Relaxed structures: CdHg6SeTe6

In CdHg6SeTe6, one Hg atom in 12 (site 1 of 3) was replaced by Ga, In or Tl. All runs used one cell of 28 atoms, in which the atoms and the lattice relaxed.

Ga substituting for Hg (site 1 of 3) in CdHg6SeTe6 (Imm2), 1 in 12, relaxed in r2SCAN:
28
Lattice="-4.5459 0.0008 -6.4754 -4.6014 -0.0007 6.5147 2.273 16.2293 3.2358" pbc="T T T"
Se -4.572 0.018 -4.862
Hg -2.265 4.624 -3.047
Te -2.287 2.186 -1.67
Te -6.854 2.371 -1.654
Te -2.285 7.028 -1.651
Te -2.297 11.722 -1.61
Hg -0.022 2.203 0.047
Hg -0.015 6.862 0.046
Hg 0.023 11.611 0.046
Hg -4.507 2.19 0.085
Hg -4.512 6.888 0.083
Hg -4.591 11.677 0.077
Te -0.012 9.241 1.587
Te -4.592 9.277 1.601
Te -0.023 13.998 1.577
Te -4.582 14.075 1.598
Te -0.12 4.546 1.73
Te -4.495 4.553 1.75
Cd -2.307 0.063 3.058
Ga -2.299 4.576 3.307
Hg -2.29 9.237 3.285
Hg -6.862 9.445 3.274
Hg -6.865 14.05 3.271
Hg -2.288 13.988 3.294
Te -2.308 6.764 4.828
Te -2.321 11.609 4.846
Se -2.324 16.226 4.866
Cd -4.606 16.182 6.287

Ga substituting for Hg (site 1 of 3) in CdHg6SeTe6 (Imm2), 1 in 12, relaxed in PBEsol:
28
Lattice="-4.5387 -0.0024 -6.4226 -4.5644 0.0025 6.4408 2.2693 15.9904 3.2174" pbc="T T T"
Se -4.542 0.018 -4.81
Hg -2.261 4.556 -3.091
Te -2.283 2.165 -1.646
Te -6.825 2.321 -1.632
Te -2.279 6.904 -1.615
Te -2.278 11.542 -1.587
Hg -0.038 2.168 0.029
Hg -0.028 6.765 0.043
Hg 0.02 11.439 0.035
Hg -4.51 2.15 0.058
Hg -4.511 6.784 0.068
Hg -4.565 11.504 0.055
Te -4.567 9.142 1.591
Te 0.007 9.106 1.596
Te -0.013 13.787 1.583
Te -4.556 13.865 1.586
Te -4.48 4.478 1.715
Te -0.091 4.476 1.714
Cd -2.28 0.069 3.021
Hg -2.282 9.106 3.227
Hg -6.82 9.272 3.248
Hg -2.283 13.789 3.25
Hg -6.832 13.854 3.232
Ga -2.285 4.524 3.267
Te -2.284 6.703 4.808
Te -2.287 11.438 4.806
Se -2.288 15.979 4.833
Cd -4.556 15.956 6.239

In substituting for Hg (site 1 of 3) in CdHg6SeTe6 (Imm2), 1 in 12, relaxed in r2SCAN:
28
Lattice="-4.5801 -0.0006 -6.5168 -4.603 0.0007 6.533 2.29 16.3131 3.26" pbc="T T T"
Hg -2.294 14.109 -3.25
Hg -2.285 9.47 -3.226
Hg -2.281 4.639 -3.076
Te -2.3 2.194 -1.69
Te -2.297 7.046 -1.665
Te -6.888 2.249 -1.634
Te -2.296 11.773 -1.621
Se -2.299 16.301 -1.62
Hg -4.524 2.143 0.07
Hg -0.063 2.153 0.052
Hg -4.53 6.974 0.075
Hg -0.048 6.961 0.056
Hg -4.592 11.723 0.065
Hg 0.01 11.688 0.052
Te -4.607 4.571 1.641
Te 0.003 4.569 1.636
Te -4.608 9.344 1.618
Te 0.004 9.323 1.612
Te -4.597 14.11 1.61
Te -0.01 14.074 1.595
In -2.299 4.614 3.31
Hg -2.298 9.387 3.275
Hg -2.295 14.068 3.293
Te -2.305 6.958 4.893
Te -2.307 11.711 4.889
Se -2.307 16.284 4.902
Cd -4.6 16.263 6.32
Cd -0.011 16.31 6.327

In substituting for Hg (site 1 of 3) in CdHg6SeTe6 (Imm2), 1 in 12, relaxed in PBEsol:
28
Lattice="-4.545 -0.002 -6.4611 -4.5543 0.0021 6.4677 2.2725 16.1401 3.2355" pbc="T T T"
Hg -2.271 9.346 -3.191
Hg -2.279 13.962 -3.215
Hg -2.27 4.585 -3.075
Te -2.278 2.174 -1.67
Te -6.827 2.208 -1.617
Te -2.275 6.961 -1.644
Te -2.273 11.641 -1.609
Se -2.272 16.125 -1.603
Hg 0.005 11.567 0.047
Hg -4.495 2.126 0.058
Hg -0.06 2.133 0.051
Hg -4.499 6.901 0.066
Hg -0.048 6.893 0.059
Hg -4.55 11.591 0.051
Te -4.57 4.523 1.614
Te 0.018 4.522 1.611
Te -4.562 9.243 1.605
Te 0.009 9.23 1.604
Te -4.553 13.949 1.595
Te -0.006 13.922 1.588
Hg -2.276 9.291 3.244
In -2.275 4.569 3.283
Hg -2.276 13.931 3.26
Te -2.279 11.595 4.844
Te -2.279 6.908 4.858
Se -2.277 16.114 4.857
Cd -4.549 16.095 6.272
Cd -0.001 16.13 6.274

Tl substituting for Hg (site 1 of 3) in CdHg6SeTe6 (Imm2), 1 in 12, relaxed in r2SCAN:
28
Lattice="-4.6399 -0.008 -6.5451 -4.6236 0.0079 6.5335 2.3201 16.204 3.2921" pbc="T T T"
Hg -2.317 13.997 -3.252
Hg -2.327 9.36 -3.242
Hg -2.33 4.624 -3.065
Te -6.946 2.126 -1.669
Te -2.318 2.186 -1.63
Te -2.315 6.991 -1.581
Te -2.313 11.662 -1.598
Se -2.31 16.162 -1.593
Hg -4.649 2.111 -0.002
Hg -4.644 6.904 0.05
Hg 0.011 6.911 0.053
Hg -4.629 11.577 0.058
Hg 0.001 11.601 0.063
Te -4.815 4.513 1.557
Te 0.183 4.513 1.562
Te -4.625 13.957 1.632
Te 0.005 13.984 1.644
Te -4.623 9.255 1.669
Te -0.002 9.268 1.67
Tl -2.319 4.641 3.184
Hg -2.317 9.429 3.314
Hg -2.319 14.039 3.282
Te -2.302 7.082 4.942
Te -2.302 11.719 4.95
Se -2.31 16.186 4.952
Cd 0.01 16.15 6.346
Cd -4.625 16.188 6.355
Hg -4.614 2.108 6.535

Tl substituting for Hg (site 1 of 3) in CdHg6SeTe6 (Imm2), 1 in 12, relaxed in PBEsol:
28
Lattice="-4.5983 -0.0054 -6.4873 -4.5774 0.0054 6.4725 2.2991 16.0301 3.2571" pbc="T T T"
Hg -2.306 9.248 -3.215
Hg -2.298 13.848 -3.226
Hg -2.306 4.562 -3.048
Te -6.879 2.108 -1.641
Te -2.296 2.158 -1.615
Te -2.294 6.914 -1.576
Te -2.292 11.537 -1.592
Se -2.289 15.994 -1.588
Hg -4.597 2.095 0.01
Hg 0 2.092 0.012
Hg -4.593 6.848 0.047
Hg 0.001 6.85 0.049
Hg -4.589 11.48 0.042
Hg 0.002 11.492 0.046
Te -4.758 4.475 1.546
Te 0.175 4.476 1.554
Te -4.584 9.171 1.64
Te 0.004 9.178 1.644
Te -4.58 13.821 1.614
Te 0.006 13.835 1.625
Tl -2.297 4.572 3.163
Hg -2.296 9.288 3.263
Hg -2.294 13.871 3.254
Te -2.277 6.981 4.895
Te -2.278 11.567 4.888
Se -2.286 16.007 4.897
Cd -4.58 16.01 6.291
Cd 0.011 15.986 6.284
